Crystal record: VWSi4 (Pmmn)

VWSi4 was modelled from WSi2 (I4/mmm) by making a 2 + 2 superlattice of W and V (100) planes.

r2SCAN: meta-GGA DFT, gave the structure
PBEsol: plane-wave DFT, relaxed for itself

Computing times, on virtual CPUs of a shared Intel Xeon server
Method | k-points | One run
r2SCAN | 11×6×5 | 1.9 min on 1 CPU
PBEsol | 11×6×5 | 89 s on 1 CPU
One run is the wall time to compute the 12-atom cell from scratch, at fixed geometry with those k-points, plus any analysis of its bands, orbitals and charges, which differs between methods.

The resistivity is only the part that phonons cause in a perfect, ordered crystal, by the Boltzmann equation with harmonic phonons and no thermal expansion. In tests, half of 74 compounds measured 1.1 to 2 times r2SCAN's value, or 1.2 to 2.1 times PBEsol's, in part from their defects. A quarter measured more, carbides often several times as much, and a few about a third less than was computed. Spin-orbit coupling is left out, and can matter with W: in tests with Ta, W, Re, Ir and Pt, leaving it out put the resistivity 4 to 36% low. The mean over directions is the inverse of the mean conductivity, and is near a polycrystal's value.

The crystal is orthorhombic (Pmmn). Its primitive cell in fractional coordinates:
a, b, c = 3.171, 6.322, 7.78 Å; α, β, γ = 90°, 90°, 90°
Si 0 0.0063 0.6655
Si 0 0.4933 0.6644
Si 0.5 0.2437 0.1655
Si 0.5 0.7567 0.1644
Si 0 0.0063 0.3345
Si 0 0.4933 0.3356
Si 0.5 0.2437 0.8345
Si 0.5 0.7567 0.8356
V 0 0.0005 0
V 0.5 0.2495 0.5
W 0 0.4996 0
W 0.5 0.7504 0.5

At 0 K, r2SCAN finds no imaginary vibration in a supercell of 192 atoms.

Formation energy (eV/atom): r2SCAN gives −0.361, PBEsol gives −0.498
Volume per atom (Å³): r2SCAN gives 13.00, PBEsol gives 12.95
Resistivity from phonons at 300 K (mean over directions), in μΩ cm: r2SCAN gives 15.2, PBEsol gives 14.5
Bulk modulus (GPa): PBEsol gives 208

It has no band gap in r2SCAN, and the states at the Fermi level are mainly V d and W d.